Crystal record: IrNiSn4 (P4/mmm)

The starting structure is a calculated one from the Alexandria database (agm005835606).

r2SCAN: meta-GGA DFT (our DFT code), gave the structure
PBEsol: plane-wave DFT (our DFT code), relaxed for itself
MACE-MPA-0: machine-learned potential, relaxed for itself

Computing times, on virtual CPUs of a shared AMD EPYC server
Method | k-points | One run
r2SCAN (our DFT code) | 9×9×6 | 57 s on 1 CPU
r2SCAN (VASP) | 9×9×6 | not given
PBEsol (our DFT code) | 9×9×6 | 34 s on 1 CPU
r2SCAN+rVV10 (our DFT code) | 9×9×6 | 31 s on 1 CPU
HSE06 (our DFT code) | 9×9×6 | 91 s on 8 CPUs
MACE-MPA-0 | n/a | under 1 s on 1 CPU
PBEsol+DMFT (w2dynamics) | 8×8×6 | not given
One run is the wall time to compute the 6-atom cell from scratch, at fixed geometry with those k-points, plus any analysis of its bands, orbitals and charges, which differs between methods. DMFT's k-points and times are for primitive cells, which can have fewer atoms, and one run covers its bands and all the iterations of its loop.

The properties listed below are for a state with no moment on Ni. The density of states is a broadened average over interpolated bands, and can be 20% or more from the value at the Fermi level itself.

data_IrNiSn4
_symmetry_space_group_name_H-M 'P4/mmm'
_symmetry_Int_Tables_number 123
_cell_length_a 4.456
_cell_length_b 4.456
_cell_length_c 6.266
_cell_angle_alpha 90
_cell_angle_beta 90
_cell_angle_gamma 90
loop_
_atom_site_label
_atom_site_fract_x
_atom_site_fract_y
_atom_site_fract_z
Ni1 0 0 0
Sn1 0 0.5 0.2441
Ir1 0.5 0.5 0.5

Formation energy (eV/atom): r2SCAN gives −0.218, PBEsol gives −0.273, MACE-MPA-0 gives −0.232
Volume per atom (Å³): r2SCAN gives 20.73, PBEsol gives 20.51, MACE-MPA-0 gives 21.34
Bulk modulus (GPa): PBEsol gives 111, MACE-MPA-0 gives 89
Density of states at E_F (states/eV per atom): r2SCAN gives 0.29, PBEsol gives 0.33
Shear modulus (GPa): PBEsol gives 39, MACE-MPA-0 gives 28
Debye temperature from elasticity (K): PBEsol gives 245, MACE-MPA-0 gives 207
Highest phonon at Γ (cm⁻¹): PBEsol gives 186, MACE-MPA-0 gives 167

It has no band gap in r2SCAN. It has none in HSE06 either. Dynamical mean-field theory (PBEsol+DMFT in w2dynamics; U = 8.5 eV and J = 0.93 eV on Ni d) describes the paramagnet at 600 K. Such results depend on U and J. The paramagnet is a Fermi liquid. It has a mass enhancement of 1.1 and no large unscreened d moment.

At 0 K, PBEsol finds no imaginary vibration at the zone centre.